Relaxed structures: Mg5ZnGa6

Films of Mg5ZnGa6 with (001) faces were cut to different thicknesses. Each has the bulk's composition, and bare surfaces. Indices refer to the conventional cell of the ordered crystal (Immm). On the tetragonal axes of the simpler crystal in which Mg and Zn aren't told apart, (001) is of the type {110}. The in-plane lattice was held at the bulk's, and all atoms relaxed.

Mg5ZnGa6 (Immm), relaxed in PBEsol:
{"group": "Immm", "cell": {"a": 4.198, "b": 8.099, "c": 12.675}, "sites": [["Ga", "4h", 0, 0.2512, 0.5], ["Ga", "8l", 0, 0.2509, 0.1648], ["Mg", "2a", 0, 0, 0], ["Mg", "4i", 0, 0, 0.3431], ["Mg", "4j", 0, 0.5, 0.3304], ["Zn", "2d", 0, 0.5, 0]]}

The (001) surface of Mg5ZnGa6 (Immm), 6.3 Å film, relaxed in r2SCAN:
12
Lattice="4.1959 0 0 0 8.1156 0 0 0 17.2989" pbc="T T F"
Mg 0 0 6.46
Mg 0 4.058 6.476
Ga 2.098 1.949 6.68
Ga 2.098 6.167 6.68
Zn 2.098 0 8.649
Ga 0 2.029 8.649
Mg 2.098 4.058 8.649
Ga 0 6.087 8.649
Ga 2.098 1.949 10.619
Ga 2.098 6.167 10.619
Mg 0 0 10.839
Mg 0 4.058 10.823

The (001) surface of Mg5ZnGa6 (Immm), 6.3 Å film, relaxed in PBEsol:
12
Lattice="4.1976 0 0 0 8.0989 0 0 0 17.2989" pbc="T T F"
Mg 0 0 6.438
Mg 0 4.049 6.436
Ga 2.099 1.945 6.703
Ga 2.099 6.154 6.703
Zn 2.099 0 8.649
Ga 0 1.989 8.649
Mg 2.099 4.049 8.649
Ga 0 6.11 8.649
Ga 2.099 1.945 10.596
Ga 2.099 6.154 10.596
Mg 0 0 10.861
Mg 0 4.049 10.863

The (001) surface of Mg5ZnGa6 (Immm), 12.7 Å film, relaxed in r2SCAN:
24
Lattice="4.1959 0 0 0 8.1156 0 0 0 23.6362" pbc="T T F"
Mg 0 0 6.422
Mg 0 4.058 6.369
Ga 2.098 1.988 6.633
Ga 2.098 6.127 6.633
Zn 2.098 0 8.573
Ga 0 2.021 8.556
Mg 2.098 4.058 8.626
Ga 0 6.095 8.556
Mg 0 0 10.601
Ga 2.098 2.033 10.788
Mg 0 4.058 10.767
Ga 2.098 6.083 10.788
Ga 0 2.025 12.848
Ga 0 6.091 12.848
Mg 2.098 0 12.869
Mg 2.098 4.058 13.035
Mg 0 0 15.01
Ga 2.098 2.037 15.08
Zn 0 4.058 15.063
Ga 2.098 6.079 15.08
Ga 0 2.07 17.003
Ga 0 6.046 17.003
Mg 2.098 4.058 17.215
Mg 2.098 0 17.267

The (001) surface of Mg5ZnGa6 (Immm), 12.7 Å film, relaxed in PBEsol:
24
Lattice="4.1976 0 0 0 8.0989 0 0 0 23.6362" pbc="T T F"
Mg 0 0 6.403
Mg 0 4.049 6.356
Ga 2.099 1.973 6.646
Ga 2.099 6.126 6.646
Zn 2.099 0 8.593
Ga 0 2.005 8.578
Mg 2.099 4.049 8.62
Ga 0 6.094 8.578
Mg 0 0 10.622
Ga 2.099 2.022 10.757
Mg 0 4.049 10.768
Ga 2.099 6.077 10.757
Mg 2.099 0 12.868
Ga 0 2.027 12.879
Ga 0 6.072 12.879
Mg 2.099 4.049 13.014
Mg 0 0 15.016
Zn 0 4.049 15.044
Ga 2.099 2.045 15.058
Ga 2.099 6.054 15.058
Ga 0 2.076 16.99
Ga 0 6.022 16.99
Mg 2.099 4.049 17.233
Mg 2.099 0 17.28

The (001) surface of Mg5ZnGa6 (Immm), 19.0 Å film, relaxed in r2SCAN:
36
Lattice="4.1959 0 0 0 8.1156 0 0 0 29.9735" pbc="T T F"
Mg 0 0 6.425
Mg 0 4.058 6.366
Ga 2.098 1.988 6.605
Ga 2.098 6.128 6.605
Zn 2.098 0 8.55
Ga 0 2.024 8.561
Mg 2.098 4.058 8.615
Ga 0 6.091 8.561
Mg 0 0 10.59
Ga 2.098 2.022 10.763
Mg 0 4.058 10.757
Ga 2.098 6.094 10.763
Mg 2.098 0 12.835
Ga 0 2.027 12.848
Ga 0 6.088 12.848
Mg 2.098 4.058 12.993
Mg 0 0 14.987
Ga 2.098 2.024 14.987
Zn 0 4.058 14.987
Ga 2.098 6.092 14.987
Mg 2.098 4.058 16.98
Mg 2.098 0 17.138
Ga 0 2.027 17.126
Ga 0 6.088 17.126
Ga 2.098 2.022 19.211
Mg 0 4.058 19.216
Ga 2.098 6.094 19.211
Mg 0 0 19.383
Zn 2.098 0 21.423
Ga 0 2.024 21.412
Mg 2.098 4.058 21.358
Ga 0 6.091 21.412
Ga 2.098 1.988 23.369
Ga 2.098 6.128 23.369
Mg 0 0 23.548
Mg 0 4.058 23.607

The (001) surface of Mg5ZnGa6 (Immm), 19.0 Å film, relaxed in PBEsol:
36
Lattice="4.1976 0 0 0 8.0989 0 0 0 29.9735" pbc="T T F"
Mg 0 4.049 6.327
Mg 0 0 6.388
Ga 2.099 1.973 6.603
Ga 2.099 6.126 6.603
Zn 2.099 0 8.56
Ga 0 2.012 8.561
Mg 2.099 4.049 8.596
Ga 0 6.087 8.561
Mg 0 0 10.594
Ga 2.099 2.014 10.738
Mg 0 4.049 10.746
Ga 2.099 6.085 10.738
Mg 2.099 0 12.826
Ga 0 2.03 12.852
Ga 0 6.069 12.852
Mg 2.099 4.049 12.973
Mg 0 0 14.987
Ga 2.099 2.028 14.987
Zn 0 4.049 14.987
Ga 2.099 6.071 14.987
Mg 2.099 4.049 17.001
Mg 2.099 0 17.148
Ga 0 2.03 17.121
Ga 0 6.069 17.121
Ga 2.099 2.014 19.235
Mg 0 4.049 19.227
Ga 2.099 6.085 19.235
Mg 0 0 19.379
Zn 2.099 0 21.414
Ga 0 2.012 21.413
Mg 2.099 4.049 21.378
Ga 0 6.087 21.413
Ga 2.099 1.973 23.37
Ga 2.099 6.126 23.37
Mg 0 0 23.585
Mg 0 4.049 23.647
